Relaxed structures: SnSiGe2

Hydrostatic pressure was applied to SnSiGe2. The atoms and the lattice relaxed at each pressure.

SnSiGe2 (R3m), at 0.5 GPa, relaxed in r2SCAN (VASP):
{"group": "R3m", "cell": {"a": 4.112, "c": 20.239}, "sites": [["Ge", "3a", 0, 0, 0.3818], ["Ge", "3a", 0, 0, 0.869], ["Si", "3a", 0, 0, 0.4996], ["Sn", "3a", 0, 0, 0.9997]]}

SnSiGe2 (R3m), at 0.5 GPa, relaxed in PBEsol (Quantum ESPRESSO):
{"group": "R3m", "cell": {"a": 4.104, "c": 20.192}, "sites": [["Ge", "3a", 0, 0, 0.382], ["Ge", "3a", 0, 0, 0.8687], ["Si", "3a", 0, 0, 0.4999], ["Sn", "3a", 0, 0, 0.9994]]}

SnSiGe2 (R3m), at 1 GPa, relaxed in r2SCAN (VASP):
{"group": "R3m", "cell": {"a": 4.102, "c": 20.193}, "sites": [["Ge", "3a", 0, 0, 0.1311], ["Ge", "3a", 0, 0, 0.6182], ["Si", "3a", 0, 0, 0.5004], ["Sn", "3a", 0, 0, 0.0004]]}

SnSiGe2 (R3m), at 1 GPa, relaxed in PBEsol (Quantum ESPRESSO):
{"group": "R3m", "cell": {"a": 4.093, "c": 20.145}, "sites": [["Ge", "3a", 0, 0, 0.1313], ["Ge", "3a", 0, 0, 0.618], ["Si", "3a", 0, 0, 0.5], ["Sn", "3a", 0, 0, 0.0007]]}

SnSiGe2 (R3m), at 2 GPa, relaxed in r2SCAN (VASP):
{"group": "R3m", "cell": {"a": 4.082, "c": 20.108}, "sites": [["Ge", "3a", 0, 0, 0.3819], ["Ge", "3a", 0, 0, 0.8689], ["Si", "3a", 0, 0, 0.4997], ["Sn", "3a", 0, 0, 0.9995]]}

SnSiGe2 (R3m), at 2 GPa, relaxed in PBEsol (Quantum ESPRESSO):
{"group": "R3m", "cell": {"a": 4.073, "c": 20.053}, "sites": [["Ge", "3a", 0, 0, 0.1313], ["Ge", "3a", 0, 0, 0.6179], ["Si", "3a", 0, 0, 0.5], ["Sn", "3a", 0, 0, 0.0008]]}
